Relaxed structures: Zr3Ti5Si8

The amount of Ag in Zr3Ti5Si8 was varied, by putting it in place of one Ti atom (site 5 of 5) in cells of 32 and 16 atoms. In each cell the atoms and the lattice relaxed.

Zr3Ti5Si8 (Pm), relaxed in PBEsol (VASP):
{"group": "Pm", "cell": {"a": 6.649, "b": 3.682, "c": 10.197, "beta": 90.42}, "sites": [["Si", "1a", 0.0271, 0, 0.6753], ["Si", "1a", 0.0634, 0, 0.1806], ["Si", "1a", 0.5302, 0, 0.069], ["Si", "1a", 0.5526, 0, 0.5724], ["Si", "1b", 0.4492, 0.5, 0.9295], ["Si", "1b", 0.4515, 0.5, 0.4283], ["Si", "1b", 0.9478, 0.5, 0.8181], ["Si", "1b", 0.9766, 0.5, 0.3267], ["Ti", "1a", 0.1704, 0, 0.9337], ["Ti", "1a", 0.1815, 0, 0.4394], ["Ti", "1a", 0.67, 0, 0.8149], ["Ti", "1b", 0.3289, 0.5, 0.1865], ["Ti", "1b", 0.8224, 0.5, 0.5621], ["Zr", "1a", 0.6823, 0, 0.3139], ["Zr", "1b", 0.319, 0.5, 0.6852], ["Zr", "1b", 0.827, 0.5, 0.0643]]}

Ag substituting for Ti (site 5 of 5) in Zr3Ti5Si8 (Pm), 10% Ag, relaxed in r2SCAN (VASP):
32
Lattice="0 -7.3991 0 6.7418 -3.6996 0.0246 0.0377 3.6996 10.3008" pbc="T T T"
Ti 1.144 -7.399 0.676
Si 3.041 -5.551 0.737
Ti 1.176 -3.7 0.72
Si 3.041 -1.848 0.737
Si 6.402 -9.224 1.895
Si 6.402 -5.574 1.895
Ti 4.525 -3.7 1.93
Ti 4.547 -7.399 1.956
Zr 2.177 -5.542 3.244
Zr 2.177 -1.857 3.244
Si 0.155 0 3.206
Si 0.224 -3.7 3.372
Si 3.763 -7.399 4.416
Ti 5.552 -5.56 4.516
Si 3.75 -3.7 4.453
Ti 5.552 -1.839 4.516
Ag 1.013 0 5.585
Ti 1.271 -3.7 5.798
Si 3.08 -5.549 5.88
Si 3.08 -1.851 5.88
Si 6.626 -5.562 7.007
Si 6.626 -1.837 7.007
Zr 4.636 -3.7 7.107
Zr 4.654 0 7.11
Ti 2.245 -5.528 8.404
Si 0.441 -3.7 8.448
Ti 2.245 -1.872 8.404
Si 0.485 0 8.499
Si 3.61 -3.7 9.617
Si 3.618 0 9.606
Zr 5.607 -5.539 9.67
Zr 5.607 -1.86 9.67

Ag substituting for Ti (site 5 of 5) in Zr3Ti5Si8 (Pm), 10% Ag, relaxed in PBEsol (VASP):
32
Lattice="0 -7.3719 0 6.6696 -3.686 0.0303 0.0462 3.686 10.2446" pbc="T T T"
Ti 1.129 -7.372 0.678
Si 3.006 -5.531 0.743
Ti 1.161 -3.686 0.72
Si 3.006 -1.841 0.743
Si 6.33 -9.191 1.882
Ti 4.491 -7.372 1.938
Si 6.33 -5.553 1.882
Ti 4.472 -3.686 1.92
Zr 2.153 -5.523 3.234
Zr 2.153 -1.849 3.234
Si 0.153 0 3.2
Si 0.217 -3.686 3.36
Si 3.734 -7.372 4.383
Si 3.711 -3.686 4.426
Ti 5.497 -5.536 4.501
Ti 5.497 -1.836 4.501
Ag 1.043 0 5.561
Ti 1.26 -3.686 5.766
Si 3.041 -5.531 5.864
Si 3.041 -1.841 5.864
Si 6.569 -5.538 6.961
Si 6.569 -1.834 6.961
Zr 4.591 -3.686 7.069
Zr 4.614 0 7.068
Ti 2.234 -5.507 8.365
Si 0.449 -3.686 8.408
Ti 2.234 -1.865 8.365
Si 0.492 0 8.463
Si 3.587 0 9.549
Zr 5.556 -5.518 9.613
Si 3.578 -3.686 9.562
Zr 5.556 -1.854 9.613

Ag substituting for Ti (site 5 of 5) in Zr3Ti5Si8 (Pm), 20% Ag, relaxed in r2SCAN (VASP):
16
Lattice="0 -3.6994 0 -6.7943 0 0.0324 0.0495 0 -10.3306" pbc="T T T"
Si -3.688 -1.85 -9.592
Ti -5.595 0 -9.603
Si -0.298 -1.85 -8.455
Ti -2.174 0 -8.367
Zr -4.537 -1.85 -7.091
Si -6.554 0 -7.023
Si -2.917 0 -5.893
Ti -1.131 -1.85 -5.806
Ag -5.648 0 -4.58
Si -3.652 -1.85 -4.507
Si -0.192 -1.85 -3.289
Zr -2.185 0 -3.169
Ti -4.585 -1.85 -1.906
Si -6.385 0 -1.771
Si -3.212 0 -0.691
Zr -1.204 -1.85 -0.642

Ag substituting for Ti (site 5 of 5) in Zr3Ti5Si8 (Pm), 20% Ag, relaxed in PBEsol (VASP):
16
Lattice="0 -3.6905 0 -6.7005 0 0.0089 0.0134 0 -10.2767" pbc="T T T"
Ti -5.556 0 -9.567
Si -3.675 -1.845 -9.545
Si -0.337 -1.845 -8.421
Ti -2.191 0 -8.34
Zr -4.511 -1.845 -7.056
Si -6.505 0 -7.006
Si -2.907 0 -5.88
Ti -1.146 -1.845 -5.772
Ag -5.573 0 -4.588
Si -3.632 -1.845 -4.472
Si -0.179 -1.845 -3.289
Zr -2.151 0 -3.17
Ti -4.508 -1.845 -1.903
Si -6.284 0 -1.776
Zr -1.177 -1.845 -0.655
Si -3.164 0 -0.703
